Relaxed structures: GaAl2As2Sb

In GaAl2As2Sb, every Sb atom was replaced by P or Bi. Each began in the structure of GaAl2As2Sb, and the atoms and the lattice relaxed within its symmetry.

GaAl2As2Sb (P3m1), relaxed in r2SCAN (our DFT code):
{"group": "P3m1", "cell": {"a": 4.13, "c": 10.149}, "sites": [["Al", "1a", 0, 0, 0.015], ["Al", "1c", "2/3", "1/3", 0.6522], ["As", "1a", 0, 0, 0.2571], ["As", "1b", "1/3", "2/3", 0.5771], ["Ga", "1b", "1/3", "2/3", 0.3342], ["Sb", "1c", "2/3", "1/3", 0.9145]]}

GaAl2As2Sb (P3m1), relaxed in PBEsol (our DFT code):
{"group": "P3m1", "cell": {"a": 4.121, "c": 10.135}, "sites": [["Al", "1a", 0, 0, 0.0153], ["Al", "1c", "2/3", "1/3", 0.6521], ["As", "1a", 0, 0, 0.2576], ["As", "1b", "1/3", "2/3", 0.577], ["Ga", "1b", "1/3", "2/3", 0.334], ["Sb", "1c", "2/3", "1/3", 0.9141]]}

GaAl2As2Sb (P3m1), relaxed in r2SCAN+D4 (our DFT code):
{"group": "P3m1", "cell": {"a": 4.114, "c": 10.114}, "sites": [["Al", "1a", 0, 0, 0.0152], ["Al", "1c", "2/3", "1/3", 0.6521], ["As", "1a", 0, 0, 0.2572], ["As", "1b", "1/3", "2/3", 0.5771], ["Ga", "1b", "1/3", "2/3", 0.3342], ["Sb", "1c", "2/3", "1/3", 0.9143]]}

GaAl2As2P (P3m1), relaxed in r2SCAN+D4 (our DFT code):
{"group": "P3m1", "cell": {"a": 3.952, "c": 9.674}, "sites": [["Al", "1a", 0, 0, 0.9938], ["Al", "1c", "2/3", "1/3", 0.6722], ["As", "1a", 0, 0, 0.2469], ["As", "1b", "1/3", "2/3", 0.5861], ["Ga", "1b", "1/3", "2/3", 0.3337], ["P", "1c", "2/3", "1/3", 0.9172]]}

GaAl2As2Bi (P3m1), relaxed in PBEsol (our DFT code):
{"group": "P3m1", "cell": {"a": 4.159, "c": 10.265}, "sites": [["Al", "1a", 0, 0, 0.0215], ["Al", "1c", "2/3", "1/3", 0.6469], ["As", "1a", 0, 0, 0.2604], ["As", "1b", "1/3", "2/3", 0.5747], ["Bi", "1c", "2/3", "1/3", 0.9126], ["Ga", "1b", "1/3", "2/3", 0.3339]]}

GaAl2As2Bi (P3m1), relaxed in r2SCAN+D4 (our DFT code):
{"group": "P3m1", "cell": {"a": 4.151, "c": 10.236}, "sites": [["Al", "1a", 0, 0, 0.0208], ["Al", "1c", "2/3", "1/3", 0.6473], ["As", "1a", 0, 0, 0.2598], ["As", "1b", "1/3", "2/3", 0.575], ["Bi", "1c", "2/3", "1/3", 0.913], ["Ga", "1b", "1/3", "2/3", 0.3342]]}

GaAl2As2Bi (P3m1), relaxed in LDA (CP2K):
{"group": "P3m1", "cell": {"a": 4.127, "c": 10.154}, "sites": [["Al", "1a", 0, 0, 0.0197], ["Al", "1c", "2/3", "1/3", 0.6479], ["As", "1a", 0, 0, 0.2594], ["As", "1b", "1/3", "2/3", 0.5754], ["Bi", "1c", "2/3", "1/3", 0.9138], ["Ga", "1b", "1/3", "2/3", 0.3338]]}

GaAl2As2Bi (P3m1), held on the lattice of GaAl2As2Sb, relaxed in r2SCAN (our DFT code):
{"group": "P3m1", "cell": {"a": 4.13, "c": 10.146}, "sites": [["Al", "1a", 0, 0, 0.0207], ["Al", "1c", "2/3", "1/3", 0.647], ["As", "1a", 0, 0, 0.2602], ["As", "1b", "1/3", "2/3", 0.5754], ["Bi", "1c", "2/3", "1/3", 0.9128], ["Ga", "1b", "1/3", "2/3", 0.334]]}

GaAl2As2Bi (P3m1), held on the lattice of GaAl2As2Sb, relaxed in PBEsol (our DFT code):
{"group": "P3m1", "cell": {"a": 4.122, "c": 10.132}, "sites": [["Al", "1a", 0, 0, 0.0215], ["Al", "1c", "2/3", "1/3", 0.6464], ["As", "1a", 0, 0, 0.2611], ["As", "1b", "1/3", "2/3", 0.5751], ["Bi", "1c", "2/3", "1/3", 0.9122], ["Ga", "1b", "1/3", "2/3", 0.3337]]}

GaAl2As2Bi (P3m1), held on the lattice of GaAl2As2Sb, relaxed in r2SCAN+D4 (our DFT code):
{"group": "P3m1", "cell": {"a": 4.115, "c": 10.111}, "sites": [["Al", "1a", 0, 0, 0.0208], ["Al", "1c", "2/3", "1/3", 0.6469], ["As", "1a", 0, 0, 0.2604], ["As", "1b", "1/3", "2/3", 0.5754], ["Bi", "1c", "2/3", "1/3", 0.9125], ["Ga", "1b", "1/3", "2/3", 0.3341]]}

GaAl2As2Bi (P3m1), held on the lattice of GaAl2As2Sb, relaxed in LDA (CP2K):
{"group": "P3m1", "cell": {"a": 4.092, "c": 10.044}, "sites": [["Al", "1a", 0, 0, 0.0198], ["Al", "1c", "2/3", "1/3", 0.6476], ["As", "1a", 0, 0, 0.2599], ["As", "1b", "1/3", "2/3", 0.5758], ["Bi", "1c", "2/3", "1/3", 0.9133], ["Ga", "1b", "1/3", "2/3", 0.3336]]}
